Relaxed structures: Ba2SnGe

Biaxial strain was applied to Ba2SnGe in the (001) plane. Positive strain is tensile. Indices refer to the conventional cell of the ordered crystal (Amm2). The atoms and the rest of the lattice relaxed, so that the only stress is the imposed one.

Ba2SnGe (Amm2), relaxed in HSE06 (our DFT code):
{"group": "Amm2", "cell": {"a": 4.51, "b": 5.236, "c": 12.383}, "sites": [["Ba", "2a", 0, 0, 0.9989], ["Ba", "2b", 0.5, 0, 0.7272], ["Ge", "2b", 0.5, 0, 0.4352], ["Sn", "2a", 0, 0, 0.2987]]}

Ba2SnGe (Amm2), relaxed in HSEsol (our DFT code):
{"group": "Amm2", "cell": {"a": 4.446, "b": 5.176, "c": 12.236}, "sites": [["Ba", "2a", 0, 0, 0.9995], ["Ba", "2b", 0.5, 0, 0.7264], ["Ge", "2b", 0.5, 0, 0.4353], ["Sn", "2a", 0, 0, 0.2988]]}

Ba2SnGe (Amm2), relaxed in optB88-vdW (CP2K):
{"group": "Amm2", "cell": {"a": 4.582, "b": 5.276, "c": 12.515}, "sites": [["Ba", "2a", 0, 0, 0.0004], ["Ba", "2b", 0.5, 0, 0.7248], ["Ge", "2b", 0.5, 0, 0.4388], ["Sn", "2a", 0, 0, 0.296]]}

Ba2SnGe (Amm2), +0.75% biaxial strain in the (001) plane, relaxed in r2SCAN (our DFT code):
{"group": "Amm2", "cell": {"a": 4.548, "b": 5.294, "c": 12.279}, "sites": [["Ba", "2a", 0, 0, 0.9985], ["Ba", "2b", 0.5, 0, 0.7273], ["Ge", "2b", 0.5, 0, 0.436], ["Sn", "2a", 0, 0, 0.2982]]}

Ba2SnGe (Amm2), +0.75% biaxial strain in the (001) plane, relaxed in PBEsol (our DFT code):
{"group": "Amm2", "cell": {"a": 4.468, "b": 5.191, "c": 12.154}, "sites": [["Ba", "2a", 0, 0, 0.9998], ["Ba", "2b", 0.5, 0, 0.7257], ["Ge", "2b", 0.5, 0, 0.4366], ["Sn", "2a", 0, 0, 0.2979]]}

Ba2SnGe (Amm2), +0.75% biaxial strain in the (001) plane, relaxed in HSE06 (our DFT code):
{"group": "Amm2", "cell": {"a": 4.544, "b": 5.275, "c": 12.31}, "sites": [["Ba", "2a", 0, 0, 0.9983], ["Ba", "2b", 0.5, 0, 0.728], ["Ge", "2b", 0.5, 0, 0.4353], ["Sn", "2a", 0, 0, 0.2984]]}

Ba2SnGe (Amm2), +0.75% biaxial strain in the (001) plane, relaxed in HSEsol (our DFT code):
{"group": "Amm2", "cell": {"a": 4.48, "b": 5.214, "c": 12.168}, "sites": [["Ba", "2a", 0, 0, 0.9989], ["Ba", "2b", 0.5, 0, 0.7272], ["Ge", "2b", 0.5, 0, 0.4355], ["Sn", "2a", 0, 0, 0.2985]]}

Ba2SnGe (Amm2), +0.75% biaxial strain in the (001) plane, relaxed in optB88-vdW (CP2K):
{"group": "Amm2", "cell": {"a": 4.617, "b": 5.316, "c": 12.449}, "sites": [["Ba", "2a", 0, 0, 0.9999], ["Ba", "2b", 0.5, 0, 0.7255], ["Ge", "2b", 0.5, 0, 0.439], ["Sn", "2a", 0, 0, 0.2956]]}

Ba2SnGe (Amm2), +1.5% biaxial strain in the (001) plane, relaxed in r2SCAN (our DFT code):
{"group": "Amm2", "cell": {"a": 4.582, "b": 5.333, "c": 12.219}, "sites": [["Ba", "2a", 0, 0, 0.998], ["Ba", "2b", 0.5, 0, 0.7278], ["Ge", "2b", 0.5, 0, 0.4361], ["Sn", "2a", 0, 0, 0.298]]}

Ba2SnGe (Amm2), +1.5% biaxial strain in the (001) plane, relaxed in PBEsol (our DFT code):
{"group": "Amm2", "cell": {"a": 4.501, "b": 5.23, "c": 12.088}, "sites": [["Ba", "2a", 0, 0, 0.9991], ["Ba", "2b", 0.5, 0, 0.7265], ["Ge", "2b", 0.5, 0, 0.4367], ["Sn", "2a", 0, 0, 0.2977]]}

Ba2SnGe (Amm2), +1.5% biaxial strain in the (001) plane, relaxed in HSE06 (our DFT code):
{"group": "Amm2", "cell": {"a": 4.578, "b": 5.314, "c": 12.235}, "sites": [["Ba", "2a", 0, 0, 0.9977], ["Ba", "2b", 0.5, 0, 0.7286], ["Ge", "2b", 0.5, 0, 0.4355], ["Sn", "2a", 0, 0, 0.2982]]}

Ba2SnGe (Amm2), +1.5% biaxial strain in the (001) plane, relaxed in HSEsol (our DFT code):
{"group": "Amm2", "cell": {"a": 4.513, "b": 5.253, "c": 12.092}, "sites": [["Ba", "2a", 0, 0, 0.9981], ["Ba", "2b", 0.5, 0, 0.728], ["Ge", "2b", 0.5, 0, 0.4356], ["Sn", "2a", 0, 0, 0.2982]]}

Ba2SnGe (Amm2), +1.5% biaxial strain in the (001) plane, relaxed in optB88-vdW (CP2K):
{"group": "Amm2", "cell": {"a": 4.651, "b": 5.356, "c": 12.386}, "sites": [["Ba", "2a", 0, 0, 0.9994], ["Ba", "2b", 0.5, 0, 0.7262], ["Ge", "2b", 0.5, 0, 0.4391], ["Sn", "2a", 0, 0, 0.2953]]}

Ba2SnGe (Amm2), +2.25% biaxial strain in the (001) plane, relaxed in r2SCAN (our DFT code):
{"group": "Amm2", "cell": {"a": 4.616, "b": 5.372, "c": 12.159}, "sites": [["Ba", "2a", 0, 0, 0.9976], ["Ba", "2b", 0.5, 0, 0.7283], ["Ge", "2b", 0.5, 0, 0.4363], ["Sn", "2a", 0, 0, 0.2978]]}

Ba2SnGe (Amm2), +2.25% biaxial strain in the (001) plane, relaxed in PBEsol (our DFT code):
{"group": "Amm2", "cell": {"a": 4.535, "b": 5.268, "c": 12.025}, "sites": [["Ba", "2a", 0, 0, 0.9985], ["Ba", "2b", 0.5, 0, 0.7272], ["Ge", "2b", 0.5, 0, 0.4369], ["Sn", "2a", 0, 0, 0.2974]]}

Ba2SnGe (Amm2), +2.25% biaxial strain in the (001) plane, relaxed in HSE06 (our DFT code):
{"group": "Amm2", "cell": {"a": 4.612, "b": 5.354, "c": 12.169}, "sites": [["Ba", "2a", 0, 0, 0.9973], ["Ba", "2b", 0.5, 0, 0.7291], ["Ge", "2b", 0.5, 0, 0.4357], ["Sn", "2a", 0, 0, 0.298]]}

Ba2SnGe (Amm2), +2.25% biaxial strain in the (001) plane, relaxed in HSEsol (our DFT code):
{"group": "Amm2", "cell": {"a": 4.546, "b": 5.292, "c": 12.021}, "sites": [["Ba", "2a", 0, 0, 0.9975], ["Ba", "2b", 0.5, 0, 0.7288], ["Ge", "2b", 0.5, 0, 0.4358], ["Sn", "2a", 0, 0, 0.2979]]}

Ba2SnGe (Amm2), +2.25% biaxial strain in the (001) plane, relaxed in optB88-vdW (CP2K):
{"group": "Amm2", "cell": {"a": 4.686, "b": 5.395, "c": 12.325}, "sites": [["Ba", "2a", 0, 0, 0.9989], ["Ba", "2b", 0.5, 0, 0.7267], ["Ge", "2b", 0.5, 0, 0.4393], ["Sn", "2a", 0, 0, 0.2951]]}

Ba2SnGe (Amm2), +2.25% biaxial strain in the (001) plane, other dimensions held, relaxed in r2SCAN (our DFT code):
{"group": "Amm2", "cell": {"a": 4.616, "b": 5.372, "c": 12.34}, "sites": [["Ba", "2a", 0, 0, 0.9974], ["Ba", "2b", 0.5, 0, 0.7287], ["Ge", "2b", 0.5, 0, 0.4356], ["Sn", "2a", 0, 0, 0.2983]]}

Ba2SnGe (Amm2), +2.25% biaxial strain in the (001) plane, other dimensions held, relaxed in PBEsol (our DFT code):
{"group": "Amm2", "cell": {"a": 4.535, "b": 5.268, "c": 12.225}, "sites": [["Ba", "2a", 0, 0, 0.9985], ["Ba", "2b", 0.5, 0, 0.7273], ["Ge", "2b", 0.5, 0, 0.4361], ["Sn", "2a", 0, 0, 0.298]]}

Ba2SnGe (Amm2), +2.25% biaxial strain in the (001) plane, other dimensions held, relaxed in HSE06 (our DFT code):
{"group": "Amm2", "cell": {"a": 4.612, "b": 5.354, "c": 12.382}, "sites": [["Ba", "2a", 0, 0, 0.9971], ["Ba", "2b", 0.5, 0, 0.7295], ["Ge", "2b", 0.5, 0, 0.4348], ["Sn", "2a", 0, 0, 0.2986]]}

Ba2SnGe (Amm2), +2.25% biaxial strain in the (001) plane, other dimensions held, relaxed in HSEsol (our DFT code):
{"group": "Amm2", "cell": {"a": 4.546, "b": 5.292, "c": 12.235}, "sites": [["Ba", "2a", 0, 0, 0.9975], ["Ba", "2b", 0.5, 0, 0.729], ["Ge", "2b", 0.5, 0, 0.4349], ["Sn", "2a", 0, 0, 0.2986]]}

Ba2SnGe (Amm2), +2.25% biaxial strain in the (001) plane, other dimensions held, relaxed in optB88-vdW (CP2K):
{"group": "Amm2", "cell": {"a": 4.686, "b": 5.395, "c": 12.513}, "sites": [["Ba", "2a", 0, 0, 0.9989], ["Ba", "2b", 0.5, 0, 0.7268], ["Ge", "2b", 0.5, 0, 0.4388], ["Sn", "2a", 0, 0, 0.2955]]}
